Relaxed structures: VPtTe4

Hydrostatic pressure was applied to VPtTe4. The atoms and the lattice relaxed at each pressure.

VPtTe4 (P2/m), spin-polarized, unstable to distortion according to a learned potential, relaxed in PBEsol (GPAW):
{"group": "P2/m", "cell": {"a": 5.676, "b": 3.824, "c": 6.841, "beta": 91.02}, "sites": [["Pt", "1f", 0, 0.5, 0.5], ["Te", "2m", 0.2545, 0, 0.3334], ["Te", "2n", 0.2692, 0.5, 0.8342], ["V", "1a", 0, 0, 0]]}

VPtTe4 (P2/m), at 2 GPa, spin-polarized, relaxed in PBEsol (GPAW):
{"group": "P2/m", "cell": {"a": 5.561, "b": 3.791, "c": 6.797, "beta": 90.94}, "sites": [["Pt", "1f", 0, 0.5, 0.5], ["Te", "2m", 0.2606, 0, 0.3322], ["Te", "2n", 0.2745, 0.5, 0.8345], ["V", "1a", 0, 0, 0]]}

VPtTe4 (P2/m), at 4 GPa, spin-polarized, relaxed in PBEsol (GPAW):
{"group": "P2/m", "cell": {"a": 5.483, "b": 3.76, "c": 6.754, "beta": 90.92}, "sites": [["Pt", "1f", 0, 0.5, 0.5], ["Te", "2m", 0.2651, 0, 0.3313], ["Te", "2n", 0.2783, 0.5, 0.835], ["V", "1a", 0, 0, 0]]}

VPtTe4 (P2/m), at 6 GPa, spin-polarized, relaxed in PBEsol (GPAW):
{"group": "P2/m", "cell": {"a": 5.429, "b": 3.731, "c": 6.713, "beta": 90.89}, "sites": [["Pt", "1f", 0, 0.5, 0.5], ["Te", "2m", 0.2686, 0, 0.3305], ["Te", "2n", 0.2808, 0.5, 0.8352], ["V", "1a", 0, 0, 0]]}

VPtTe4 (P2/m), at 8 GPa, spin-polarized, relaxed in PBEsol (GPAW):
{"group": "P2/m", "cell": {"a": 5.387, "b": 3.703, "c": 6.675, "beta": 90.91}, "sites": [["Pt", "1f", 0, 0.5, 0.5], ["Te", "2m", 0.2716, 0, 0.3298], ["Te", "2n", 0.2828, 0.5, 0.8356], ["V", "1a", 0, 0, 0]]}
